Relaxed structures: Pb2CdTe3

One point defect at a time was put into Pb2CdTe3: Cd vacancy; Te vacancy (next to 3 Cd and 3 Pb). The perfect cell has 24 atoms. Its lattice was held, and the atoms relaxed.

Pb2CdTe3 (P-3m1), relaxed in r2SCAN (our DFT code):
{"group": "P-3m1", "cell": {"a": 4.514, "c": 11.054}, "sites": [["Cd", "1b", 0, 0, 0.5], ["Pb", "2d", "1/3", "2/3", 0.1738], ["Te", "1a", 0, 0, 0], ["Te", "2d", "1/3", "2/3", 0.6486]]}

Pb2CdTe3 (P-3m1), relaxed in PBEsol (VASP):
{"group": "P-3m1", "cell": {"a": 4.46, "c": 10.871}, "sites": [["Cd", "1b", 0, 0, 0.5], ["Pb", "2d", "1/3", "2/3", 0.8259], ["Te", "1a", 0, 0, 0], ["Te", "2d", "1/3", "2/3", 0.3521]]}

Pb2CdTe3 (P-3m1), relaxed in LDA (our DFT code):
{"group": "P-3m1", "cell": {"a": 4.411, "c": 10.763}, "sites": [["Cd", "1b", 0, 0, 0.5], ["Pb", "2d", "1/3", "2/3", 0.1746], ["Te", "1a", 0, 0, 0], ["Te", "2d", "1/3", "2/3", 0.6471]]}

Pb2CdTe3 (P-3m1), relaxed in r2SCAN+rVV10 (our DFT code):
{"group": "P-3m1", "cell": {"a": 4.485, "c": 10.977}, "sites": [["Cd", "1b", 0, 0, 0.5], ["Pb", "2d", "1/3", "2/3", 0.1739], ["Te", "1a", 0, 0, 0], ["Te", "2d", "1/3", "2/3", 0.6485]]}

A neutral Cd vacancy in Pb2CdTe3 (P-3m1), 24-atom cell, relaxed in r2SCAN (our DFT code):
{"group": "P-3m1", "cell": {"a": 9.029, "c": 11.054}, "sites": [["Cd", "3f", 0, 0.5, 0.5], ["Pb", "2d", "1/3", "2/3", 0.8123], ["Pb", "6i", 0.1664, 0.3328, 0.1748], ["Te", "1a", 0, 0, 0], ["Te", "2d", "1/3", "2/3", 0.3511], ["Te", "3e", 0, 0.5, 0], ["Te", "6i", 0.1706, 0.3411, 0.6509]]}

A neutral Cd vacancy in Pb2CdTe3 (P-3m1), 24-atom cell, relaxed in PBEsol (VASP):
{"group": "P-3m1", "cell": {"a": 8.919, "c": 10.871}, "sites": [["Cd", "3f", 0, 0.5, 0.5], ["Pb", "2d", "1/3", "2/3", 0.8125], ["Pb", "6i", 0.1665, 0.333, 0.175], ["Te", "1a", 0, 0, 0], ["Te", "2d", "1/3", "2/3", 0.3531], ["Te", "3e", 0, 0.5, 0], ["Te", "6i", 0.1685, 0.337, 0.6488]]}

A neutral Cd vacancy in Pb2CdTe3 (P-3m1), 24-atom cell, relaxed in LDA (our DFT code):
{"group": "P-3m1", "cell": {"a": 8.823, "c": 10.763}, "sites": [["Cd", "3f", 0, 0.5, 0.5], ["Pb", "2d", "1/3", "2/3", 0.8128], ["Pb", "6i", 0.1664, 0.3329, 0.1755], ["Te", "1a", 0, 0, 0], ["Te", "2d", "1/3", "2/3", 0.3541], ["Te", "3e", 0, 0.5, 0], ["Te", "6i", 0.1682, 0.3364, 0.6478]]}

A neutral Cd vacancy in Pb2CdTe3 (P-3m1), 24-atom cell, relaxed in r2SCAN+rVV10 (our DFT code):
{"group": "P-3m1", "cell": {"a": 8.97, "c": 10.977}, "sites": [["Cd", "3f", 0, 0.5, 0.5], ["Pb", "2d", "1/3", "2/3", 0.8118], ["Pb", "6i", 0.1664, 0.3327, 0.1749], ["Te", "1a", 0, 0, 0], ["Te", "2d", "1/3", "2/3", 0.3514], ["Te", "3e", 0, 0.5, 0], ["Te", "6i", 0.1693, 0.3385, 0.6497]]}

A neutral Te vacancy (next to 3 Cd and 3 Pb) in Pb2CdTe3 (P-3m1), 24-atom cell, spin-polarized, relaxed in r2SCAN (VASP) (doubtful):
{"group": "P3m1", "cell": {"a": 9.031, "c": 11.054}, "sites": [["Cd", "1c", "2/3", "1/3", 0.4781], ["Cd", "3d", 0.1858, 0.3717, 0.5134], ["Pb", "1a", 0, 0, 0.8121], ["Pb", "1b", "1/3", "2/3", 0.1663], ["Pb", "3d", 0.2821, 0.141, 0.1797], ["Pb", "3d", 0.5126, 0.0252, 0.8325], ["Te", "1b", "1/3", "2/3", 0.6745], ["Te", "1c", "2/3", "1/3", 0.0149], ["Te", "3d", 0.0066, 0.5033, 0.3467], ["Te", "3d", 0.1658, 0.3316, 0.9938], ["Te", "3d", 0.3274, 0.1637, 0.6345]]}

A neutral Te vacancy (next to 3 Cd and 3 Pb) in Pb2CdTe3 (P-3m1), 24-atom cell, spin-polarized, relaxed in PBEsol (VASP):
{"group": "P3m1", "cell": {"a": 8.919, "c": 10.871}, "sites": [["Cd", "1c", "2/3", "1/3", 0.4915], ["Cd", "3d", 0.1818, 0.3636, 0.5092], ["Pb", "1a", 0, 0, 0.819], ["Pb", "1b", "1/3", "2/3", 0.1693], ["Pb", "3d", 0.3099, 0.155, 0.176], ["Pb", "3d", 0.5092, 0.0184, 0.827], ["Te", "1b", "1/3", "2/3", 0.6728], ["Te", "1c", "2/3", "1/3", 0.0291], ["Te", "3d", 0.002, 0.501, 0.3474], ["Te", "3d", 0.1676, 0.3351, 0.9931], ["Te", "3d", 0.3269, 0.1635, 0.6359]]}

A neutral Te vacancy (next to 3 Cd and 3 Pb) in Pb2CdTe3 (P-3m1), 24-atom cell, spin-polarized, relaxed in LDA (our DFT code):
{"group": "P3m1", "cell": {"a": 8.823, "c": 10.763}, "sites": [["Cd", "1c", "2/3", "1/3", 0.4913], ["Cd", "3d", 0.1817, 0.3635, 0.5092], ["Pb", "1a", 0, 0, 0.8185], ["Pb", "1b", "1/3", "2/3", 0.1696], ["Pb", "3d", 0.3084, 0.1542, 0.177], ["Pb", "3d", 0.5094, 0.0189, 0.8269], ["Te", "1b", "1/3", "2/3", 0.6717], ["Te", "1c", "2/3", "1/3", 0.0297], ["Te", "3d", 0.0021, 0.5011, 0.3481], ["Te", "3d", 0.1676, 0.3352, 0.993], ["Te", "3d", 0.3267, 0.1634, 0.6347]]}

A neutral Te vacancy (next to 3 Cd and 3 Pb) in Pb2CdTe3 (P-3m1), 24-atom cell, spin-polarized, relaxed in r2SCAN+rVV10 (our DFT code):
{"group": "P3m1", "cell": {"a": 8.97, "c": 10.977}, "sites": [["Cd", "1c", "2/3", "1/3", 0.4827], ["Cd", "3d", 0.1845, 0.369, 0.5119], ["Pb", "1a", 0, 0, 0.8137], ["Pb", "1b", "1/3", "2/3", 0.1662], ["Pb", "3d", 0.2852, 0.1426, 0.182], ["Pb", "3d", 0.5123, 0.0245, 0.8327], ["Te", "1b", "1/3", "2/3", 0.6731], ["Te", "1c", "2/3", "1/3", 0.0192], ["Te", "3d", 0.0058, 0.5029, 0.3453], ["Te", "3d", 0.1658, 0.3316, 0.9928], ["Te", "3d", 0.3274, 0.1637, 0.6328]]}
